Computed properties of Ho3ScN4 (Pm-3m)

Ho3ScN4 was derived from HoN (Fm-3m) by replacing 25% of the Ho by Y in an ordered pattern, then replacing Y by Sc.

We optimised the atoms and lattice with plane-wave PBEsol, keeping the symmetry. For comparison we relaxed it with the machine-learned potential SevenNet-l3i5.

Computing times, on virtual CPUs of a shared Intel Xeon (Granite Rapids) server
Method | k-points | One run
PBEsol | 7×7×7 | 46 s on 2 CPUs
SevenNet-l3i5 | n/a | under 1 s on 1 CPU
One run is the wall time to compute the 8-atom cell from scratch, at fixed geometry with those k-points, plus any analysis of its bands, orbitals and charges, which differs between methods.

PBEsol: Without U the 4f levels lie too near the Fermi level. Bulk Ho3ScN4 was computed with parallel spins. At its relaxed geometry under PBEsol, the lower of two antiparallel starts ends about 35 meV per magnetic atom lower, so the moment, gap and stability given are not the ground state's.

The crystal is cubic (Pm-3m). Its primitive cell in POSCAR format:
Ho3ScN4
1.0
4.7276 0 0
0 4.7276 0
0 0 4.7276
N Sc Ho
4 1 3
Direct
0.5 0.5 0.5
0 0.5 0
0 0 0.5
0.5 0 0
0 0 0
0.5 0 0.5
0.5 0.5 0
0 0.5 0.5

Ho has 6 N at 2.36 Å; Sc has 6 N at 2.36 Å.

Method | Formation energy (eV/atom) | Spin moment per atom (μB) | Volume per atom (Å³) | Bulk modulus (GPa)
PBEsol | −1.768 | 1.50 | 13.21 | n/a
SevenNet-l3i5 | −1.774 | n/a | 13.85 | 170

It has no band gap in PBEsol.

At 0 K, SevenNet-l3i5 finds no imaginary vibration in a supercell of 64 atoms.